Computed properties of Nb2Al3Pt3 (Pmmm)

This crystal was modelled from NbAl3 (I4/mmm) by making a 1 + 1 superlattice of Al and Pt (100) planes.

How was it computed?
The geometry is from r2SCAN (our DFT code, 500 eV cutoff) under symmetry constraints. Single-point runs followed with RPA@r2SCAN (VASP). Values from the hybrid HSE06 (our DFT code) and the machine-learned potential PET-MAD-S 1.6 follow a separate relaxation.

Computing times, on virtual CPUs of a shared Intel Xeon server
Method | k-points | One run
r2SCAN (our DFT code) | 9×9×4 | 80 s on 1 CPU
r2SCAN (VASP) | 9×9×4 | not given
SCAN+rVV10 (VASP) | 9×9×4 | not given
r2SCAN+SOC (our DFT code) | 9×9×4 | 1.8 min on 2 CPUs
HSE06 (our DFT code) | 9×9×4 | 84 s on 6 CPUs
RPA@r2SCAN (VASP) | n/a | not given
PET-MAD-S 1.6 | n/a | under 1 s on 1 CPU
One run is the wall time to compute the 8-atom cell from scratch, at fixed geometry with those k-points, plus any analysis of its bands, orbitals and charges, which differs between methods. The RPA's time for a cell covers about twenty starts of its program, on the primitive cell and several k-meshes, which count as one run.

The RPA's numerical error is about 5 meV per atom in a crystal with a clear gap and 15 in one without, or at times three times that, so it doesn't resolve smaller differences. HSE06 tends to make a metal's bands too wide and its moments too large, so a GGA is often nearer to measurement. The density of states is a broadened average over interpolated bands, and can be 20% or more from the value at the Fermi level itself. A review of the runs doubts the formation energy from SCAN+rVV10 (VASP), as the result may have an error that comes from the set-up or the analysis.

Where are the atoms?
The crystal is orthorhombic (Pmmm). Its primitive cell in POSCAR format:
Nb2Al3Pt3
1.0
0 0 -3.8019
0 -4.2001 0
-7.8178 0 0
Pt Al Nb
3 3 2
Direct
0 0 0.5
0 0.5 0.2462
0 0.5 0.7538
0.5 0.5 0
0.5 0 0.7404
0.5 0 0.2596
0 0 0
0.5 0.5 0.5

What does the calculation predict?
Formation energy (eV/atom): r2SCAN gives −0.638, HSE06 gives −0.700, RPA@r2SCAN gives −0.619, PET-MAD-S 1.6 gives −0.680
Volume per atom (Å³): r2SCAN gives 15.60, HSE06 gives 15.51, PET-MAD-S 1.6 gives 15.53
Bulk modulus (GPa): PET-MAD-S 1.6 gives 188
Density of states within 0.4 eV of E_F (states/eV per atom): r2SCAN gives 0.68, HSE06 gives 0.53

It has no band gap in r2SCAN, and the states at the Fermi level are mainly Nb d and Pt d. It has none in HSE06 either.

What is known of its stability?
At 0 K, PET-MAD-S 1.6 finds a vibration that is very soft or unstable.